TiWMoReS8 (Pmm2)

TiWMoReS8 was built from W2MoReS8 (Pmm2; itself made from MoS2 by substitution) by replacing 50% of the W by Ti in an ordered pattern.

VASP relaxed the cell in PBE+D3(BJ), with PBE PAW potentials (S, Ti_sv, Mo_sv, W_sv, Re), a 450 eV cutoff, Gaussian smearing of 0.1 eV.

Computing times, on virtual CPUs of a shared server
Method | k-points | One run
PBE+D3(BJ) (VASP) | 10×3×6 | not given
r2SCAN (Quantum ESPRESSO) | 10×3×6 | 7.5 min on 8 CPUs
One run is the wall time to compute the 12-atom cell from scratch, at fixed geometry with those k-points, plus any analysis of its bands, orbitals and charges, which differs between methods.

The density of states is a broadened average over interpolated bands, and can be 20% or more from the value at the Fermi level itself. The formation energy's elemental references include the S8 molecule.

data_TiWMoReS8
_symmetry_space_group_name_H-M 'Pmm2'
_symmetry_Int_Tables_number 25
_cell_length_a 3.158
_cell_length_b 11.939
_cell_length_c 5.51
_cell_angle_alpha 90
_cell_angle_beta 90
_cell_angle_gamma 90
loop_
_atom_site_label
_atom_site_fract_x
_atom_site_fract_y
_atom_site_fract_z
S1 0.5 0.37 0.1652
S2 0 0.1308 0.3329
S3 0 0.3731 0.6711
S4 0.5 0.1308 0.833
Mo1 0.5 0 0.1668
Ti1 0 0.5 0.3257
W1 0 0 0.6649
Re1 0.5 0.5 0.8381

Formation energy (eV/atom): PBE+D3(BJ) gives −0.993
Volume per atom (Å³): PBE+D3(BJ) gives 17.31
Density of states within 0.4 eV of E_F (states/eV per atom): PBE+D3(BJ) gives 0.19

It has no band gap in PBE+D3(BJ), and the states at the Fermi level are mainly Ti d, Re d and S p.

Its PBE+D3(BJ) energy of mixing from W2MoReS8 and Ti2MoReS8 in the Pmm2 structure is −64 meV/atom.